Computed properties of WMoBSi (P3m1)

This crystal was modelled from WMoCSi (P3m1; itself made from MoC by substitution) by replacing C by B.

Method
Our DFT code relaxed the cell in PBEsol, with our DFT code's soft PAW datasets, plane waves to 420 eV, Gaussian smearing of 0.1 eV. A copy was also relaxed with the machine-learned potential PET-MAD-S 1.6.

Computing times, on virtual CPUs of a shared Intel Xeon (Granite Rapids) server
Method | k-points | One run
PBEsol (our DFT code) | 15×15×6 | 37 s on 1 CPU
r2SCAN (our DFT code) | 15×15×6 | 56 s on 1 CPU
PET-MAD-S 1.6 | n/a | under 1 s on 1 CPU
One run is the wall time to compute the 4-atom cell from scratch, at fixed geometry with those k-points, plus any analysis of its bands, orbitals and charges, which differs between methods.

PBEsol: This metal's shear constants change too much with the k-mesh or smearing to give. The plasma energy is the unscreened one, from the bands' slopes on the Fermi surface, which was sampled on a fine grid of its own, and not on the k-mesh. It is not the plasmon's energy, which is shifted by transitions between bands. Among metals that have been measured, Drude fits to optical data mostly come within 10% of such values for simple and noble metals. They are up to about 40% lower for transition metals and their compounds, and lower still for strongly correlated ones. The mean over directions is a root mean square. Spin-orbit coupling can matter with W: in tests on metals with 5d elements, it lowered the plasma energy by 5% typically and 17% at most. The product ρλ of resistivity and mean free path follows from the Fermi surface alone, which was sampled on a fine grid of its own, and not on the k-mesh. It assumes one mean free path λ for all electrons, and gives neither ρ nor λ by itself. The smaller it is, the less resistivity a thin film's or wire's surfaces add. As a guide to real films it is rough: among metals that have been measured, fits to resistivity against thickness match it for some, and are larger for most, at times tenfold. The mean over directions is a harmonic one. Spin-orbit coupling can matter with W: in tests on W and Pt, it raised ρλ by 10 to 25%.

Properties
Property | PBEsol | PET-MAD-S 1.6
Formation energy (eV/atom) | −0.141 | −0.141
Volume per atom (Å³) | 12.80 | 13.01
Drude plasma energy (mean over directions), in eV | 4.92 | n/a
Resistivity times mean free path, ρλ (mean over directions), in 10⁻¹⁶ Ω m² | 9.1 | n/a

It has no band gap in PBEsol, and the states at the Fermi level are mainly Mo d and W d.

Stability
At 0 K, PBEsol finds an imaginary vibration in a supercell of 72 atoms, which may only come from too few k-points, though PBEsol in the program VASP finds no imaginary vibration at the zone centre.

Structure
data_WMoBSi
_symmetry_space_group_name_H-M 'P3m1'
_symmetry_Int_Tables_number 156
_cell_length_a 2.955
_cell_length_b 2.955
_cell_length_c 6.769
_cell_angle_alpha 90
_cell_angle_beta 90
_cell_angle_gamma 120
loop_
_atom_site_label
_atom_site_fract_x
_atom_site_fract_y
_atom_site_fract_z
B1 0.3333 0.6667 0.2515
Si1 0.3333 0.6667 0.7472
Mo1 0 0 0.4663
W1 0 0 0.035